Relaxed structures: Ta4AlC3

The amount of Hg in Ta4AlC3 was varied, by putting it in place of one Al atom in cells of 64 and 32 atoms. In each cell the atoms and the lattice relaxed.

Hg substituting for Al in Ta4AlC3 (P63/mmc), 12.5% Hg, relaxed in r2SCAN:
{"group": "P-6m2", "cell": {"a": 6.252, "c": 24.268}, "sites": [["Al", "1c", "1/3", "2/3", 0], ["Al", "3j", 0.3335, 0.1668, 0], ["Al", "3k", 0.0036, 0.5018, 0.5], ["C", "2g", 0, 0, 0.1417], ["C", "2h", "1/3", "2/3", 0.3565], ["C", "2i", "2/3", "1/3", 0.2488], ["C", "6n", 0.1666, 0.3332, 0.249], ["C", "6n", 0.3335, 0.1668, 0.3568], ["C", "6n", 0.5, 0.0001, 0.1416], ["Hg", "1b", 0, 0, 0.5], ["Ta", "2g", 0, 0, 0.3042], ["Ta", "2h", "1/3", "2/3", 0.1941], ["Ta", "2i", "2/3", "1/3", 0.0923], ["Ta", "2i", "2/3", "1/3", 0.4065], ["Ta", "6n", 0.1667, 0.3334, 0.0922], ["Ta", "6n", 0.1676, 0.3351, 0.4053], ["Ta", "6n", 0.3335, 0.1668, 0.1941], ["Ta", "6n", 0.5003, 0.0005, 0.3041]]}

Hg substituting for Al in Ta4AlC3 (P63/mmc), 12.5% Hg, relaxed in PBEsol:
{"group": "P-6m2", "cell": {"a": 6.223, "c": 24.162}, "sites": [["Al", "1c", "1/3", "2/3", 0], ["Al", "3j", 0.3335, 0.1667, 0], ["Al", "3k", 0.0023, 0.5011, 0.5], ["C", "2g", 0, 0, 0.1416], ["C", "2h", "1/3", "2/3", 0.3566], ["C", "2i", "2/3", "1/3", 0.2489], ["C", "6n", 0.1666, 0.3332, 0.249], ["C", "6n", 0.3335, 0.1668, 0.3568], ["C", "6n", 0.5, 0, 0.1415], ["Hg", "1b", 0, 0, 0.5], ["Ta", "2g", 0, 0, 0.3041], ["Ta", "2h", "1/3", "2/3", 0.1942], ["Ta", "2i", "2/3", "1/3", 0.0924], ["Ta", "2i", "2/3", "1/3", 0.4062], ["Ta", "6n", 0.1667, 0.3334, 0.0923], ["Ta", "6n", 0.1674, 0.3349, 0.4053], ["Ta", "6n", 0.3335, 0.1667, 0.1942], ["Ta", "6n", 0.5002, 0.0005, 0.304]]}

Hg substituting for Al in Ta4AlC3 (P63/mmc), 25% Hg, relaxed in r2SCAN:
{"group": "P-6m2", "cell": {"a": 3.131, "c": 48.603}, "sites": [["Al", "1f", "2/3", "1/3", 0.5], ["Al", "2h", "1/3", "2/3", 0.2518], ["C", "2g", 0, 0, 0.1279], ["C", "2g", 0, 0, 0.3759], ["C", "2h", "1/3", "2/3", 0.0736], ["C", "2h", "1/3", "2/3", 0.4295], ["C", "2i", "2/3", "1/3", 0.1812], ["C", "2i", "2/3", "1/3", 0.3223], ["Hg", "1e", "2/3", "1/3", 0], ["Ta", "2g", 0, 0, 0.0499], ["Ta", "2g", 0, 0, 0.206], ["Ta", "2g", 0, 0, 0.2978], ["Ta", "2g", 0, 0, 0.4541], ["Ta", "2h", "1/3", "2/3", 0.1549], ["Ta", "2h", "1/3", "2/3", 0.3485], ["Ta", "2i", "2/3", "1/3", 0.1002], ["Ta", "2i", "2/3", "1/3", 0.4034]]}

Hg substituting for Al in Ta4AlC3 (P63/mmc), 25% Hg, relaxed in PBEsol:
{"group": "P-6m2", "cell": {"a": 3.116, "c": 48.372}, "sites": [["Al", "1f", "2/3", "1/3", 0.5], ["Al", "2h", "1/3", "2/3", 0.2516], ["C", "2g", 0, 0, 0.1276], ["C", "2g", 0, 0, 0.3759], ["C", "2h", "1/3", "2/3", 0.0734], ["C", "2h", "1/3", "2/3", 0.4295], ["C", "2i", "2/3", "1/3", 0.181], ["C", "2i", "2/3", "1/3", 0.3222], ["Hg", "1e", "2/3", "1/3", 0], ["Ta", "2g", 0, 0, 0.0497], ["Ta", "2g", 0, 0, 0.2058], ["Ta", "2g", 0, 0, 0.2978], ["Ta", "2g", 0, 0, 0.454], ["Ta", "2h", "1/3", "2/3", 0.1546], ["Ta", "2h", "1/3", "2/3", 0.3484], ["Ta", "2i", "2/3", "1/3", 0.1], ["Ta", "2i", "2/3", "1/3", 0.4033]]}
